Computed properties of Na3Ba3Sb2Bi (P-62m)

Na3Ba3Sb2Bi was modelled from Na3Sr3Sb2Bi (P-62m) by replacing Sr by Ba.

VASP relaxed the cell in PBEsol, with PBE PAW potentials (Na_pv, Sb, Ba_sv_GW, Bi_d), a 520 eV cutoff, Gaussian smearing of 0.02 eV. A copy was also relaxed with the hybrid HSE06 (VASP), the machine-learned potential PET-OMat-S and r2SCAN (GPAW).

Computing times, on virtual CPUs of a shared AMD EPYC server
Method | k-points | One run
PBEsol (VASP) | 3×3×5 | not given
r2SCAN (GPAW) | 3×3×5 | 9.5 min on 8 CPUs
SCAN+rVV10 (VASP) | 3×3×5 | not given
HSE06 (VASP) | 2×2×3 | not given
PET-OMat-S | n/a | under 1 s on 1 CPU
One run is the wall time to compute the 9-atom cell from scratch, at fixed geometry with those k-points, plus any analysis of its bands, orbitals and charges, which differs between methods. Semilocal runs correct the energies, forces and stresses of HSE06 (VASP) for a coarse k-mesh, and a single run's time leaves them out.

Spin-orbit coupling is left out of the properties listed below, though the crystal holds Bi and Sb. The HSE06 k-mesh is coarse, which can put its gap about 0.1 eV off.

data_Na3Ba3Sb2Bi
_symmetry_space_group_name_H-M 'P-62m'
_symmetry_Int_Tables_number 189
_cell_length_a 8.459
_cell_length_b 8.459
_cell_length_c 5.036
_cell_angle_alpha 90
_cell_angle_beta 90
_cell_angle_gamma 120
loop_
_atom_site_label
_atom_site_fract_x
_atom_site_fract_y
_atom_site_fract_z
Na1 0 0.2441 0
Ba1 0 0.5789 0.5
Sb1 0.3333 0.6667 0
Bi1 0 0 0.5

At 0 K, PBEsol finds no imaginary vibration at the zone centre.

Property | PBEsol | HSE06 | PET-OMat-S | r2SCAN
Band gap (eV) | 0.67 | 1.25 | n/a | 1.11
Formation energy (eV/atom) | −0.849 | −0.978 | −0.818 | −1.029
Volume per atom (Å³) | 34.67 | 35.87 | 36.72 | 36.18
Bulk modulus (GPa) | 28 | n/a | 24 | 28
Harmonic-mean electron mass (m_e) | n/a | 0.149 | n/a | 0.247
Harmonic-mean hole mass (m_e) | n/a | 0.27 | n/a | 0.27
Shear modulus (GPa) | 19 | n/a | 16 | 20

In PBEsol the gap is direct; the valence edge is mainly Sb p; the conduction edge is mainly Ba d and Na s.